Relaxed structures: BaSrSi4

One point defect at a time was put into BaSrSi4: Si vacancy (site 1 of 2); Ba vacancy. The perfect cell has 24 atoms. Its lattice was held, and the atoms relaxed.

A neutral Si vacancy (site 1 of 2) in BaSrSi4 (P2/m), 24-atom cell, relaxed in PBEsol (VASP):
23
Lattice="-5.1184 0 6.9377 5.1416 0 6.9565 5.13 8.013 0.0094" pbc="T T T"
Si 2.345 3.97 2.333
Ba 0 1.968 3.508
Ba 5.147 6.01 3.475
Si 2.649 4.158 4.727
Si 2.649 7.862 4.727
Si 7.941 8.005 4.691
Si -2.796 1.971 5.759
Si 2.334 2.036 5.768
Si 7.347 6.01 5.851
Sr 0.079 4.011 6.946
Sr 0.079 8.008 6.946
Sr 0.037 0.024 6.951
Sr 5.167 3.982 6.961
Si 2.725 6.01 7.865
Si -2.2 1.986 8.062
Si 2.93 2.02 8.071
Si 8.076 6.01 8.122
Si 2.357 0.036 9.28
Si 2.426 4.063 9.252
Si 2.426 7.957 9.252
Ba 5.128 6.01 10.388
Ba 0.011 2.038 10.455
Si 2.822 4.015 11.628

A neutral Ba vacancy in BaSrSi4 (P2/m), 24-atom cell, relaxed in PBEsol (VASP):
{"group": "C2/m", "cell": {"a": 10.26, "b": 16.026, "c": 8.621, "beta": 126.31}, "sites": [["Ba", "2c", 0, 0, 0.5], ["Ba", "4h", 0, 0.2539, 0.5], ["Si", "4i", 0.1219, 0, 0.1664], ["Si", "4i", 0.1222, 0.5, 0.1615], ["Si", "8j", 0.1191, 0.2524, 0.1643], ["Si", "8j", 0.1335, 0.1257, 0.3269], ["Si", "8j", 0.1359, 0.3783, 0.3351], ["Sr", "8j", 0.2445, 0.3765, 0.9892]]}
